Relaxed structures: BiSeCl

One point defect at a time was put into BiSeCl: Cl vacancy; Se vacancy. The perfect cell has 24 atoms. Its lattice was held, and the atoms relaxed.

A neutral Cl vacancy in BiSeCl (Pnma), 24-atom cell, spin-polarized, relaxed in PBEsol (VASP):
23
Lattice="0 8.1405 0 0 -4.0702 -7.2812 -12.7492 0 0" pbc="T T T"
Bi -1.625 -1.018 -6.663
Cl -9.49 3.053 -6.693
Bi -1.487 3.053 -6.709
Se -12.745 -3.009 -5.519
Se -12.745 0.974 -5.519
Se -6.377 1.017 -5.414
Se -6.377 5.088 -5.414
Bi -7.959 -1.018 -4.298
Bi -7.983 3.053 -4.283
Cl -3.095 -1.018 -4.18
Cl -3.152 3.053 -4.227
Cl -9.639 1.026 -3.054
Cl -9.639 5.079 -3.054
Bi -4.83 1.035 -3.049
Bi -4.83 5.071 -3.049
Se -6.503 -1.018 -1.98
Se -6.416 3.053 -1.911
Se -0.057 3.053 -1.742
Se -12.497 7.123 -1.597
Cl -3.284 1.001 -0.608
Cl -3.284 5.104 -0.608
Bi -11.134 1.2 -0.519
Bi -11.134 4.905 -0.519

A neutral Se vacancy in BiSeCl (Pnma), 24-atom cell, relaxed in PBEsol (VASP):
23
Lattice="0 8.1405 0 0 -4.0702 -7.2812 -12.7492 0 0" pbc="T T T"
Cl -9.452 -0.993 -6.72
Bi -1.588 -0.972 -6.693
Bi -1.595 3.04 -6.654
Cl -9.491 3.098 -6.622
Se -12.708 -3.021 -5.553
Se -0.004 1.023 -5.494
Se -6.348 1.092 -5.292
Cl -3.239 -1.051 -4.259
Bi -7.961 -0.956 -4.189
Cl -3.146 2.989 -4.152
Bi -7.765 3.262 -4.155
Cl -9.688 0.793 -3.275
Bi -5.119 4.968 -3.219
Bi -4.76 0.956 -3.001
Cl -9.611 5.152 -3.014
Se -6.445 7.055 -1.903
Se -6.407 3.01 -1.788
Se -12.747 3.091 -1.725
Se -0.038 7.133 -1.701
Cl -3.143 5.13 -0.665
Bi -11.192 1.016 -0.573
Bi -11.178 5.118 -0.534
Cl -3.373 1.019 -0.437
